Lu2BrClI4 (Pm)

Lu2BrClI4 was derived from LaBrI2 (P21/m) by replacing La by Lu, then replacing 50% of the Br by Cl in an ordered pattern.

Our DFT code relaxed the cell in r2SCAN+D3(BJ), with our DFT code's soft PAW datasets, plane waves to 500 eV, Gaussian smearing of 0.02 eV. A copy was also relaxed with the hybrid HSE06+D3(BJ) (our DFT code) and rVV10 (our DFT code).

Computing times, on virtual CPUs of a shared AMD EPYC server
Method | k-points | One run
r2SCAN+D3(BJ) (our DFT code) | 3×6×3 | 1.7 min on 1 CPU
r2SCAN+D3(BJ) (VASP) | 3×6×3 | not given
rVV10 (our DFT code) | 3×6×3 | 62 s on 1 CPU
r2SCAN+rVV10 (VASP) | 3×6×3 | not given
mTASK (VASP) | 3×6×3 | not given
DD-RSH-CAM+SOC (our DFT code) | 2×4×2 | 19 min on 4 CPUs
HSE06+D3(BJ) (our DFT code) | 2×4×2 | 2.4 min on 1 CPU
One run is the wall time to compute the 8-atom cell from scratch, at fixed geometry with those k-points, plus any analysis of its bands, orbitals and charges, which differs between methods. One run of DD-RSH-CAM+SOC (our DFT code) leaves out the run for its permittivity. Semilocal runs correct the energies, forces and stresses of HSE06+D3(BJ) (our DFT code) for a coarse k-mesh, and a single run's time leaves them out.

Spin-orbit coupling is left out of the properties listed below, though the crystal holds I. The formation energy's elemental references include the Br2 molecule and the I2 molecule. HSE06+D3(BJ) (our DFT code): In tests on layered crystals, this functional made a layer's own lattice about 1% too small, and put the layers about 3% too close. The HSE06+D3(BJ) k-mesh is coarse, which can put its gap about 0.05 eV off.

The crystal is monoclinic (Pm). Its primitive cell in POSCAR format:
Lu2BrClI4
1.0
-2.9835 7.4898 0
0 0 3.9003
9.7079 0.2168 0
Cl Br I Lu
1 1 4 2
Direct
0.8302 0.75 0.4553
0.1891 0.25 0.5574
0.1357 0.75 0.8675
0.8523 0.25 0.1374
0.6311 0.75 0.7196
0.3652 0.25 0.2703
0.1104 0.75 0.3296
0.8861 0.25 0.6628

Property | r2SCAN+D3(BJ) | HSE06+D3(BJ) | rVV10
Band gap (eV) | 2.89 | 3.35 | 2.37
Formation energy (eV/atom) | −1.958 | −2.005 | −1.822
Volume per atom (Å³) | 35.76 | 33.33 | 35.40
Bulk modulus (GPa) | n/a | 18 | 17

In r2SCAN+D3(BJ) the valence edge is mainly I p; the conduction edge is mainly Lu d. Local-orbital rev-vdW-DF2 in the program CP2K has no result, as it failed a test of convergence. Local-orbital vdW-DF2 in the program SIESTA has no result, as its relaxation didn't settle in 14 steps.

At 0 K, r2SCAN+D3(BJ) finds no imaginary vibration at the zone centre. Its r2SCAN+D3(BJ) energy of mixing from LuBrI2 and LuClI2 in the P21/m structure is +3 meV/atom.